Computed properties of InGaAlP3 (Imm2)

The starting structure is that of GaP (F-43m), with 1/3 of the Ga replaced by In and 1/3 of the Ga replaced by Al in one ordered arrangement.

PBEsol: plane-wave DFT (VASP), gave the structure
HSE06@PBE: hybrid DFT (GPAW), at the PBEsol geometry
MACE-MPA-0: machine-learned potential, relaxed for itself
rSCAN: meta-GGA DFT (GPAW), at the PBEsol geometry

Computing times, on virtual CPUs of a shared server
Method | k-points | One run
PBEsol (VASP) | 9×9×9 | not given
rSCAN (GPAW) | 9×9×9 | 28 min on 4 CPUs
HSE06@PBE (GPAW) | 5×5×5 | 15 min on 2 CPUs
MACE-MPA-0 | n/a | under 1 s on 1 CPU
One run is the wall time to compute the 6-atom cell from scratch, at fixed geometry with those k-points, plus any analysis of its bands, orbitals and charges, which differs between methods.

The formation energy's elemental references include orthorhombic P.

The crystal is orthorhombic (Imm2). Its primitive cell in extended XYZ format, in Å:
6
Lattice="0 -3.9533 0 -3.9457 0 0 1.9728 -1.9766 -8.4145" pbc="T T T"
Al 0 -3.953 -5.542
P -1.973 -3.953 -4.206
P 0 -1.977 -6.853
P 0 -1.977 -1.558
Ga -1.973 -1.977 -2.875
In 0 -3.953 -0.003

Al has 4 P at 2.37 to 2.38 Å; In has 4 P at 2.51 to 2.52 Å; Ga has 4 P at 2.37 to 2.38 Å.

At 0 K, MACE-MPA-0 finds no imaginary vibration in a supercell of 24 atoms.

Band gap (eV): PBEsol gives 1.42, HSE06@PBE gives 2.21, rSCAN gives 1.84
Formation energy (eV/atom): PBEsol gives −0.377, MACE-MPA-0 gives −0.416
Volume per atom (Å³): PBEsol gives 21.88, MACE-MPA-0 gives 22.65
Bulk modulus (GPa): MACE-MPA-0 gives 83
Harmonic-mean hole mass (m_e): PBEsol gives 0.23

In PBEsol the gap is direct; the valence edge is mainly P p; the conduction edge is mainly Ga s and P s.